Relaxed structures: Li3P

Biaxial strain was applied to Li3P in the (11-20) plane. Positive strain is tensile. The atoms and the rest of the lattice relaxed, so that the only stress is the imposed one.

Li3P (P63/mmc), relaxed in r2SCAN (GPAW):
{"group": "P6_3/mmc", "cell": {"a": 4.245, "c": 7.584}, "sites": [["Li", "2b", 0, 0, 0.25], ["Li", "4f", "1/3", "2/3", 0.584], ["P", "2c", "1/3", "2/3", 0.25]]}

Li3P (P63/mmc), -1% biaxial strain in the (11-20) plane, relaxed in PBEsol (Quantum ESPRESSO) (doubtful):
{"group": "Cmcm", "cell": {"a": 4.208, "b": 7.198, "c": 7.426}, "sites": [["Li", "4c", 0, 0.001, 0.75], ["Li", "8f", 0, 0.3331, 0.0842], ["P", "4c", 0, 0.3351, 0.75]]}

Li3P (P63/mmc), -1% biaxial strain in the (11-20) plane, relaxed in r2SCAN (GPAW):
{"group": "Cmcm", "cell": {"a": 4.255, "b": 7.279, "c": 7.508}, "sites": [["Li", "4c", 0, 0.001, 0.75], ["Li", "8f", 0, 0.3333, 0.084], ["P", "4c", 0, 0.335, 0.75]]}

Li3P (P63/mmc), +1% biaxial strain in the (11-20) plane, relaxed in r2SCAN (GPAW):
{"group": "Cmcm", "cell": {"a": 4.234, "b": 7.426, "c": 7.66}, "sites": [["Li", "4c", 0, 0.0012, 0.75], ["Li", "8f", 0, 0.3332, 0.584], ["P", "4c", 0, 0.3315, 0.25]]}

Li3P (P63/mmc), +2% biaxial strain in the (11-20) plane, relaxed in PBEsol (Quantum ESPRESSO) (doubtful):
{"group": "Cmcm", "cell": {"a": 4.175, "b": 7.417, "c": 7.651}, "sites": [["Li", "4c", 0, 0.0027, 0.75], ["Li", "8f", 0, 0.3334, 0.5842], ["P", "4c", 0, 0.3291, 0.25]]}

Li3P (P63/mmc), +2% biaxial strain in the (11-20) plane, relaxed in r2SCAN (GPAW):
{"group": "Cmcm", "cell": {"a": 4.222, "b": 7.499, "c": 7.736}, "sites": [["Li", "4c", 0, 0.0026, 0.75], ["Li", "8f", 0, 0.333, 0.5841], ["P", "4c", 0, 0.3293, 0.25]]}

Li3P (P63/mmc), +2% biaxial strain in the (11-20) plane, other dimensions held, relaxed in PBEsol (Quantum ESPRESSO) (doubtful):
{"group": "Cmcm", "cell": {"a": 4.198, "b": 7.417, "c": 7.651}, "sites": [["Li", "4c", 0, 0.0021, 0.75], ["Li", "8f", 0, 0.3334, 0.5841], ["P", "4c", 0, 0.33, 0.25]]}

Li3P (P63/mmc), +2% biaxial strain in the (11-20) plane, other dimensions held, relaxed in r2SCAN (GPAW):
{"group": "Cmcm", "cell": {"a": 4.245, "b": 7.499, "c": 7.736}, "sites": [["Li", "4c", 0, 0.0021, 0.75], ["Li", "8f", 0, 0.333, 0.584], ["P", "4c", 0, 0.3301, 0.25]]}
